Relaxed structures: Ge4SSe2Te

A uniaxial stress strained Ge4SSe2Te along [010]. Positive strain is tensile. Indices refer to the conventional cell of the ordered crystal (Pm). The atoms and the rest of the lattice relaxed, so that the only stress is the imposed one.

Ge4SSe2Te (Pm), -0.5% uniaxial strain along [010], relaxed in rev-vdW-DF2 (VASP):
{"group": "Pm", "cell": {"a": 4.473, "b": 3.9, "c": 11.072, "beta": 90.68}, "sites": [["Ge", "1a", 0.6232, 0, 0.3696], ["Ge", "1a", 0.8455, 0, 0.8892], ["Ge", "1b", 0.1087, 0.5, 0.1157], ["Ge", "1b", 0.4299, 0.5, 0.6424], ["S", "1b", 0.4975, 0.5, 0.8589], ["Se", "1a", 0.4934, 0, 0.1389], ["Se", "1b", 0.0064, 0.5, 0.3444], ["Te", "1a", 0.9953, 0, 0.6411]]}

Ge4SSe2Te (Pm), +0.5% uniaxial strain along [010], relaxed in rev-vdW-DF2 (VASP):
{"group": "Pm", "cell": {"a": 4.429, "b": 3.939, "c": 11.079, "beta": 90.62}, "sites": [["Ge", "1a", 0.6205, 0, 0.3687], ["Ge", "1a", 0.8469, 0, 0.8886], ["Ge", "1b", 0.1073, 0.5, 0.1166], ["Ge", "1b", 0.432, 0.5, 0.6431], ["S", "1b", 0.4972, 0.5, 0.8593], ["Se", "1a", 0.4945, 0, 0.1382], ["Se", "1b", 0.0067, 0.5, 0.3451], ["Te", "1a", 0.9948, 0, 0.6404]]}

Ge4SSe2Te (Pm), +1% uniaxial strain along [010], relaxed in rev-vdW-DF2 (VASP):
{"group": "Pm", "cell": {"a": 4.407, "b": 3.959, "c": 11.089, "beta": 90.59}, "sites": [["Ge", "1a", 0.6187, 0, 0.3681], ["Ge", "1a", 0.8483, 0, 0.888], ["Ge", "1b", 0.106, 0.5, 0.1172], ["Ge", "1b", 0.4334, 0.5, 0.6437], ["S", "1b", 0.4974, 0.5, 0.8596], ["Se", "1a", 0.4947, 0, 0.1379], ["Se", "1b", 0.0067, 0.5, 0.3455], ["Te", "1a", 0.9947, 0, 0.6401]]}

Ge4SSe2Te (Pm), +1% uniaxial strain along [010], other dimensions held, relaxed in rev-vdW-DF2 (VASP):
{"group": "Pm", "cell": {"a": 4.45, "b": 3.959, "c": 11.069, "beta": 90.64}, "sites": [["Ge", "1a", 0.6216, 0, 0.3686], ["Ge", "1a", 0.846, 0, 0.8888], ["Ge", "1b", 0.1083, 0.5, 0.1166], ["Ge", "1b", 0.4309, 0.5, 0.6428], ["S", "1b", 0.4992, 0.5, 0.8591], ["Se", "1a", 0.4926, 0, 0.1383], ["Se", "1b", 0.005, 0.5, 0.345], ["Te", "1a", 0.9965, 0, 0.641]]}
